Al5PAs2Sb2 (R3m)

Al5PAs2Sb2 was modelled from Ga5PAs2Sb2 (R3m; itself made from GaAs by substitution) by replacing Ga by Al.

Method
PBEsol: plane-wave DFT (VASP), gave the structure
PET-MAD-S 1.6: machine-learned potential, relaxed for itself
revTPSS: meta-GGA DFT (VASP), at the PBEsol geometry

Computing times, on virtual CPUs of a shared server
Method | k-points | One run
PBEsol (VASP) | 7×7×7 | 3 min on 1 CPU
revTPSS (VASP) | 7×7×7 | 9.3 min on 1 CPU
PET-MAD-S 1.6 | n/a | under 1 s on 1 CPU
One run is the wall time to compute the 10-atom cell from scratch, at fixed geometry with those k-points, plus any analysis of its bands, orbitals and charges, which differs between methods.

The formation energy's elemental references include orthorhombic P.

Structure
data_Al5PAs2Sb2
_symmetry_space_group_name_H-M 'R3m'
_symmetry_Int_Tables_number 160
_cell_length_a 4.122
_cell_length_b 4.122
_cell_length_c 50.658
_cell_angle_alpha 90
_cell_angle_beta 90
_cell_angle_gamma 120
loop_
_atom_site_label
_atom_site_fract_x
_atom_site_fract_y
_atom_site_fract_z
P1 0 0 0.652
Al1 0 0 0.9986
Al2 0 0 0.3958
Al3 0 0 0.8019
Al4 0 0 0.199
Al5 0 0 0.6052
As1 0 0 0.0473
As2 0 0 0.8505
Sb1 0 0 0.4482
Sb2 0 0 0.2514

Properties
Property | Method and value
Band gap (eV) | PBEsol gives 0.54, revTPSS gives 0.62
Formation energy (eV/atom) | PBEsol gives −0.278, PET-MAD-S 1.6 gives −0.440
Volume per atom (Å³) | PBEsol gives 24.84, PET-MAD-S 1.6 gives 24.95
Bulk modulus (GPa) | PET-MAD-S 1.6 gives 61
Harmonic-mean electron mass (m_e) | revTPSS gives 0.331
Harmonic-mean hole mass (m_e) | PBEsol gives 0.23, revTPSS gives 0.25

In PBEsol the gap is direct; the valence edge is mainly Sb p; the conduction edge is mainly Al s, P s and As s. Local-orbital PBE in the program SIESTA disagrees on the harmonic-mean electron mass, giving 0.118 m_e.

Stability
At 0 K, PET-MAD-S 1.6 finds no imaginary vibration in a supercell of 40 atoms.